Computed properties of CuTaO3 (R-3)

This crystal was derived from CuVO3 (R-3) by replacing V by Ta.

How was it computed?
VASP relaxed the cell in HSE06, with PBE PAW potentials (O, Cu, Ta_pv), a 520 eV cutoff, Gaussian smearing of 0.02 eV, 25% exact exchange screened at 0.2 1/Å, and energies, forces and stresses corrected to twice the k-points along each axis by r2SCAN's change. That geometry also served for local-orbital LDA+U (SIESTA; U = 5.5 eV on Cu 3d, U = 2.5 eV on V 3d). A copy was also relaxed with r2SCAN (VASP).

Computing times, on virtual CPUs of a shared Intel Xeon server
Method | k-points | One run
HSE06 (VASP) | 3×3×3 | not given
r2SCAN (VASP) | 6×6×6 | not given
LDA+U (SIESTA) | 6×6×6 | 71 s on 4 CPUs
SCAN (VASP) | 6×6×6 | not given
mTASK (VASP) | 6×6×6 | not given
One run is the wall time to compute the 10-atom cell from scratch, at fixed geometry with those k-points, plus any analysis of its bands, orbitals and charges, which differs between methods. Semilocal runs correct the energies, forces and stresses of HSE06 (VASP) for a coarse k-mesh, and a single run's time leaves them out.

A machine-learned potential finds that this structure, once disturbed, distorts and gains at least 61 meV per atom. The HSE06 k-mesh is coarse, which can put its gap about 0.05 eV off.

Where are the atoms?
The crystal is trigonal (R-3). Its primitive cell in extended XYZ format, in Å:
10
Lattice="2.6496 1.5298 4.9557 -2.6496 1.5298 4.9557 0 -3.0595 4.9557" pbc="T T T"
O -0.666 1.577 6.038
O 0.666 -1.577 8.829
O 1.699 -0.211 6.038
O -1.699 0.211 8.829
O -1.033 -1.366 6.038
O 1.033 1.366 8.829
Ta 0 0 9.723
Ta 0 0 5.144
Cu 0 0 13.126
Cu 0 0 1.741

What does the calculation predict?
Property | Method and value
Band gap (eV) | HSE06 gives 3.16, r2SCAN gives 1.63, LDA+U gives 2.32
Formation energy (eV/atom) | HSE06 gives −2.115, r2SCAN gives −2.200
Volume per atom (Å³) | HSE06 gives 12.05, r2SCAN gives 11.59
Harmonic-mean electron mass (m_e) | r2SCAN gives 2.045

What is known of its stability?
At 0 K, PBEsol in the program VASP finds it unstable against strain.